Relaxed structures: InAl3As4

In InAl3As4, every As atom was replaced by N, P or Sb. Each began in the structure of InAl3As4, and the atoms and the lattice relaxed within its symmetry.

InAl3As4 (Pmm2), relaxed in LDA (VASP):
{"group": "Pmm2", "cell": {"a": 4.058, "b": 8.123, "c": 5.73}, "sites": [["Al", "1c", 0.5, 0, 0.4997], ["Al", "2g", 0, 0.2429, 0.9998], ["As", "1a", 0, 0, 0.7428], ["As", "1b", 0, 0.5, 0.7784], ["As", "2h", 0.5, 0.2375, 0.24], ["In", "1d", 0.5, 0.5, 0.4994]]}

InAl3As4 (Pmm2), relaxed in HISS (our DFT code):
{"group": "Pmm2", "cell": {"a": 4.067, "b": 8.14, "c": 5.759}, "sites": [["Al", "1c", 0.5, 0, 0.4993], ["Al", "2g", 0, 0.2429, 0.9999], ["As", "1a", 0, 0, 0.7427], ["As", "1b", 0, 0.5, 0.7783], ["As", "2h", 0.5, 0.2374, 0.2401], ["In", "1d", 0.5, 0.5, 0.4997]]}

InAl3N4 (Pmm2), relaxed in r2SCAN (our DFT code):
{"group": "Pmm2", "cell": {"a": 3.183, "b": 6.429, "c": 4.512}, "sites": [["Al", "1c", 0.5, 0, 0.4963], ["Al", "2g", 0, 0.2381, 0.9995], ["In", "1d", 0.5, 0.5, 0.4967], ["N", "1a", 0, 0, 0.7378], ["N", "1b", 0, 0.5, 0.8088], ["N", "2h", 0.5, 0.2253, 0.2307]]}

InAl3N4 (Pmm2), relaxed in PBEsol (our DFT code):
{"group": "Pmm2", "cell": {"a": 3.187, "b": 6.431, "c": 4.512}, "sites": [["Al", "1c", 0.5, 0, 0.4971], ["Al", "2g", 0, 0.2382, 0.9995], ["In", "1d", 0.5, 0.5, 0.4967], ["N", "1a", 0, 0, 0.7381], ["N", "1b", 0, 0.5, 0.8074], ["N", "2h", 0.5, 0.2258, 0.2309]]}

InAl3N4 (Pmm2), relaxed in LDA (VASP):
{"group": "Pmm2", "cell": {"a": 3.165, "b": 6.386, "c": 4.482}, "sites": [["Al", "1c", 0.5, 0, 0.4974], ["Al", "2g", 0, 0.2383, 0.9994], ["In", "1d", 0.5, 0.5, 0.4964], ["N", "1a", 0, 0, 0.7383], ["N", "1b", 0, 0.5, 0.807], ["N", "2h", 0.5, 0.226, 0.231]]}

InAl3N4 (Pmm2), relaxed in HISS (our DFT code):
{"group": "Pmm2", "cell": {"a": 3.166, "b": 6.383, "c": 4.481}, "sites": [["Al", "1c", 0.5, 0, 0.4959], ["Al", "2g", 0, 0.2385, 0.9997], ["In", "1d", 0.5, 0.5, 0.4975], ["N", "1a", 0, 0, 0.7379], ["N", "1b", 0, 0.5, 0.8055], ["N", "2h", 0.5, 0.2269, 0.2319]]}

InAl3N4 (Pmm2), relaxed in HSE06 (VASP):
{"group": "Pmm2", "cell": {"a": 3.18, "b": 6.417, "c": 4.503}, "sites": [["Al", "1c", 0.5, 0, 0.4961], ["Al", "2g", 0, 0.2382, 0.9995], ["In", "1d", 0.5, 0.5, 0.4972], ["N", "1a", 0, 0, 0.7377], ["N", "1b", 0, 0.5, 0.8077], ["N", "2h", 0.5, 0.226, 0.2311]]}

InAl3P4 (Pmm2), relaxed in LDA (VASP):
{"group": "Pmm2", "cell": {"a": 3.914, "b": 7.835, "c": 5.53}, "sites": [["Al", "1c", 0.5, 0, 0.4994], ["Al", "2g", 0, 0.2426, 0.9998], ["In", "1d", 0.5, 0.5, 0.4995], ["P", "1a", 0, 0, 0.7425], ["P", "1b", 0, 0.5, 0.78], ["P", "2h", 0.5, 0.237, 0.2395]]}

InAl3P4 (Pmm2), relaxed in HISS (our DFT code):
{"group": "Pmm2", "cell": {"a": 3.924, "b": 7.855, "c": 5.557}, "sites": [["Al", "1c", 0.5, 0, 0.4989], ["Al", "2g", 0, 0.2426, 0.9999], ["In", "1d", 0.5, 0.5, 0.4998], ["P", "1a", 0, 0, 0.7424], ["P", "1b", 0, 0.5, 0.7798], ["P", "2h", 0.5, 0.2369, 0.2397]]}

InAl3Sb4 (Pmm2), relaxed in r2SCAN (our DFT code):
{"group": "Pmm2", "cell": {"a": 4.43, "b": 8.87, "c": 6.263}, "sites": [["Al", "1c", 0.5, 0, 0.4996], ["Al", "2g", 0, 0.2438, 0.9999], ["In", "1d", 0.5, 0.5, 0.4996], ["Sb", "1a", 0, 0, 0.7435], ["Sb", "1b", 0, 0.5, 0.7742], ["Sb", "2h", 0.5, 0.2393, 0.2417]]}

InAl3Sb4 (Pmm2), relaxed in PBEsol (our DFT code):
{"group": "Pmm2", "cell": {"a": 4.416, "b": 8.838, "c": 6.234}, "sites": [["Al", "1c", 0.5, 0, 0.4998], ["Al", "2g", 0, 0.2438, 0.9999], ["In", "1d", 0.5, 0.5, 0.4996], ["Sb", "1a", 0, 0, 0.7436], ["Sb", "1b", 0, 0.5, 0.7736], ["Sb", "2h", 0.5, 0.2396, 0.2418]]}

InAl3Sb4 (Pmm2), relaxed in LDA (VASP):
{"group": "Pmm2", "cell": {"a": 4.392, "b": 8.789, "c": 6.198}, "sites": [["Al", "1c", 0.5, 0, 0.5], ["Al", "2g", 0, 0.2443, 0.9999], ["In", "1d", 0.5, 0.5, 0.4995], ["Sb", "1a", 0, 0, 0.7441], ["Sb", "1b", 0, 0.5, 0.772], ["Sb", "2h", 0.5, 0.2402, 0.2423]]}

InAl3Sb4 (Pmm2), relaxed in HISS (our DFT code):
{"group": "Pmm2", "cell": {"a": 4.404, "b": 8.811, "c": 6.235}, "sites": [["Al", "1c", 0.5, 0, 0.4997], ["Al", "2g", 0, 0.2441, 0.9999], ["In", "1d", 0.5, 0.5, 0.4997], ["Sb", "1a", 0, 0, 0.7439], ["Sb", "1b", 0, 0.5, 0.7725], ["Sb", "2h", 0.5, 0.2398, 0.2422]]}

InAl3P4 (Pmm2), held on the lattice of InAl3As4, relaxed in r2SCAN (our DFT code):
{"group": "Pmm2", "cell": {"a": 4.084, "b": 8.181, "c": 5.778}, "sites": [["Al", "1c", 0.5, 0, 0.497], ["Al", "2g", 0, 0.2427, 0.9999], ["In", "1d", 0.5, 0.5, 0.5015], ["P", "1a", 0, 0, 0.7423], ["P", "1b", 0, 0.5, 0.7805], ["P", "2h", 0.5, 0.2367, 0.2394]]}

InAl3P4 (Pmm2), held on the lattice of InAl3As4, relaxed in PBEsol (our DFT code):
{"group": "Pmm2", "cell": {"a": 4.081, "b": 8.171, "c": 5.765}, "sites": [["Al", "1c", 0.5, 0, 0.4973], ["Al", "2g", 0, 0.2428, 0.9999], ["In", "1d", 0.5, 0.5, 0.5015], ["P", "1a", 0, 0, 0.7425], ["P", "1b", 0, 0.5, 0.7794], ["P", "2h", 0.5, 0.2372, 0.2397]]}

InAl3P4 (Pmm2), held on the lattice of InAl3As4, relaxed in LDA (VASP):
{"group": "Pmm2", "cell": {"a": 4.058, "b": 8.123, "c": 5.731}, "sites": [["Al", "1c", 0.5, 0, 0.4977], ["Al", "2g", 0, 0.2431, 0.9999], ["In", "1d", 0.5, 0.5, 0.5012], ["P", "1a", 0, 0, 0.7429], ["P", "1b", 0, 0.5, 0.7783], ["P", "2h", 0.5, 0.2376, 0.24]]}

InAl3P4 (Pmm2), held on the lattice of InAl3As4, relaxed in HISS (our DFT code):
{"group": "Pmm2", "cell": {"a": 4.067, "b": 8.14, "c": 5.759}, "sites": [["Al", "1c", 0.5, 0, 0.4972], ["Al", "2g", 0, 0.2431, 0], ["In", "1d", 0.5, 0.5, 0.5015], ["P", "1a", 0, 0, 0.7428], ["P", "1b", 0, 0.5, 0.778], ["P", "2h", 0.5, 0.2376, 0.2403]]}
